Relaxed structures: CoCu7

In CoCu7, every Cu atom was replaced by Fe or Ag. Each began in the structure of CoCu7, and the atoms and the lattice relaxed within its symmetry.

CoCu7 (Fm-3m), spin-polarized, not the ground state, relaxed in rVV10 (VASP):
{"group": "Fm-3m", "cell": {"a": 7.282}, "sites": [["Co", "4a", 0, 0, 0], ["Cu", "4b", 0, 0, 0.5], ["Cu", "24d", 0, 0.25, 0.25]]}

CoCu7 (Fm-3m), spin-polarized, not the ground state, relaxed in MS1 (VASP) (doubtful):
{"group": "Fm-3m", "cell": {"a": 7.139}, "sites": [["Co", "4a", 0, 0, 0], ["Cu", "4b", 0, 0, 0.5], ["Cu", "24d", 0, 0.25, 0.25]]}

CoFe7 (Fm-3m), spin-polarized, relaxed in rVV10 (VASP) (doubtful):
{"group": "Fm-3m", "cell": {"a": 7.007}, "sites": [["Co", "4a", 0, 0, 0], ["Fe", "4b", 0, 0, 0.5], ["Fe", "24d", 0, 0.25, 0.25]]}

CoFe7 (Fm-3m), spin-polarized, relaxed in MS1 (VASP) (doubtful):
{"group": "Fm-3m", "cell": {"a": 7.061}, "sites": [["Co", "4a", 0, 0, 0], ["Fe", "4b", 0, 0, 0.5], ["Fe", "24d", 0, 0.25, 0.25]]}

CoAg7 (Fm-3m), spin-polarized, not the ground state, relaxed in PBEsol (our DFT code):
{"group": "Fm-3m", "cell": {"a": 8.002}, "sites": [["Ag", "4b", 0, 0, 0.5], ["Ag", "24d", 0, 0.25, 0.25], ["Co", "4a", 0, 0, 0]]}

CoAg7 (Fm-3m), spin-polarized, not the ground state, relaxed in rVV10 (VASP):
{"group": "Fm-3m", "cell": {"a": 8.24}, "sites": [["Ag", "4b", 0, 0, 0.5], ["Ag", "24d", 0, 0.25, 0.25], ["Co", "4a", 0, 0, 0]]}

CoAg7 (Fm-3m), spin-polarized, not the ground state, relaxed in MS1 (VASP):
{"group": "Fm-3m", "cell": {"a": 8.055}, "sites": [["Ag", "4b", 0, 0, 0.5], ["Ag", "24d", 0, 0.25, 0.25], ["Co", "4a", 0, 0, 0]]}

CoAg7 (Fm-3m), spin-polarized, not the ground state, relaxed in r2SCAN (GPAW):
{"group": "Fm-3m", "cell": {"a": 8.132}, "sites": [["Ag", "4b", 0, 0, 0.5], ["Ag", "24d", 0, 0.25, 0.25], ["Co", "4a", 0, 0, 0]]}

CoAg7 (Fm-3m), spin-polarized, not the ground state, relaxed in HSE06 (our DFT code):
{"group": "Fm-3m", "cell": {"a": 8.199}, "sites": [["Ag", "4b", 0, 0, 0.5], ["Ag", "24d", 0, 0.25, 0.25], ["Co", "4a", 0, 0, 0]]}

CoFe7 (Fm-3m), held on the lattice of CoCu7, spin-polarized, relaxed in PBEsol (our DFT code):
{"group": "Fm-3m", "cell": {"a": 7.099}, "sites": [["Co", "4a", 0, 0, 0], ["Fe", "4b", 0, 0, 0.5], ["Fe", "24d", 0, 0.25, 0.25]]}

CoFe7 (Fm-3m), held on the lattice of CoCu7, spin-polarized, relaxed in rVV10 (VASP) (doubtful):
{"group": "Fm-3m", "cell": {"a": 7.282}, "sites": [["Co", "4a", 0, 0, 0], ["Fe", "4b", 0, 0, 0.5], ["Fe", "24d", 0, 0.25, 0.25]]}

CoFe7 (Fm-3m), held on the lattice of CoCu7, spin-polarized, relaxed in MS1 (VASP) (doubtful):
{"group": "Fm-3m", "cell": {"a": 7.139}, "sites": [["Co", "4a", 0, 0, 0], ["Fe", "4b", 0, 0, 0.5], ["Fe", "24d", 0, 0.25, 0.25]]}

CoFe7 (Fm-3m), held on the lattice of CoCu7, spin-polarized, relaxed in r2SCAN (GPAW) (doubtful):
{"group": "Fm-3m", "cell": {"a": 7.182}, "sites": [["Co", "4a", 0, 0, 0], ["Fe", "4b", 0, 0, 0.5], ["Fe", "24d", 0, 0.25, 0.25]]}

CoFe7 (Fm-3m), held on the lattice of CoCu7, spin-polarized, relaxed in HSE06 (our DFT code) (doubtful):
{"group": "Fm-3m", "cell": {"a": 7.29}, "sites": [["Co", "4a", 0, 0, 0], ["Fe", "4b", 0, 0, 0.5], ["Fe", "24d", 0, 0.25, 0.25]]}
